LiTlInNbTe4 (I222)

This crystal was derived from CsTl2NbTe4 (I-42m) by replacing 50% of the Tl by In in an ordered pattern, then replacing Cs by Li.

How was it computed?
Our DFT code relaxed the cell in r2SCAN, with our DFT code's soft PAW datasets, plane waves to 500 eV, Gaussian smearing of 0.02 eV. That geometry also served for the hybrid HSE06 (VASP). A copy was also relaxed with PBEsol (our DFT code).

Computing times, on virtual CPUs of a shared AMD EPYC server
Method | k-points | One run
r2SCAN (our DFT code) | 5×5×5 | 68 s on 1 CPU
PBEsol (our DFT code) | 5×5×5 | 40 s on 1 CPU
LAK (VASP) | 5×5×5 | not given
TASK (VASP) | 5×5×5 | not given
PBE0 (VASP) | 3×3×3 | not given
HSE06 (VASP) | 3×3×3 | not given
PBEsol+DMFT (w2dynamics) | 6×6×6 | not given
One run is the wall time to compute the 8-atom cell from scratch, at fixed geometry with those k-points, plus any analysis of its bands, orbitals and charges, which differs between methods. DMFT's k-points and times are for primitive cells, which can have fewer atoms, and one run covers its bands and all the iterations of its loop.

The cell's proportions changed by 33% as it relaxed. A machine-learned potential finds that this structure, once disturbed, distorts and gains at least 8 meV per atom. Spin-orbit coupling is left out of the properties listed below, though the crystal holds Te and Tl.

Where are the atoms?
data_LiTlInNbTe4
_symmetry_space_group_name_H-M 'I222'
_symmetry_Int_Tables_number 23
_cell_length_a 7.11
_cell_length_b 8.528
_cell_length_c 8.715
_cell_angle_alpha 90
_cell_angle_beta 90
_cell_angle_gamma 90
loop_
_atom_site_label
_atom_site_fract_x
_atom_site_fract_y
_atom_site_fract_z
Nb1 0.5 0 0
Te1 0.2825 0.1785 0.1682
Li1 0 0 0
In1 0 0 0.5
Tl1 0 0.5 0

What is known of its stability?
At 0 K, r2SCAN finds it unstable, with imaginary vibration at the zone centre (down to 32i cm⁻¹).

What does the calculation predict?
Property | Method and value
Band gap (eV) | r2SCAN gives 1.26, HSE06 gives 1.47, PBEsol gives 0.75
Formation energy (eV/atom) | r2SCAN gives −0.486, PBEsol gives −0.322
Volume per atom (Å³) | r2SCAN gives 33.02, PBEsol gives 30.36
Harmonic-mean electron mass (m_e) | r2SCAN gives 0.424, PBEsol gives 0.414

In r2SCAN the gap is indirect; the valence edge is mainly Te p. TASK in the program VASP disagrees on the harmonic-mean electron mass, giving 0.807 m_e. PBE0 typically makes a semiconductor's gap 0.5 eV too wide. The hybrid PBE0 in the program VASP disagrees on the band gap, giving 2.17 eV. Dynamical mean-field theory (PBEsol+DMFT in w2dynamics; U = 3 eV and J = 0.48 eV on Nb d; a static U of 2 eV on Te p) describes the paramagnet at 600 K. Such results depend on U and J, and a gap is typically 0.6 eV off. The paramagnet is an insulator, whose states are 6% Nb d just below the gap and 57% just above. It has a gap of about 1.1 eV and no large unscreened d moment.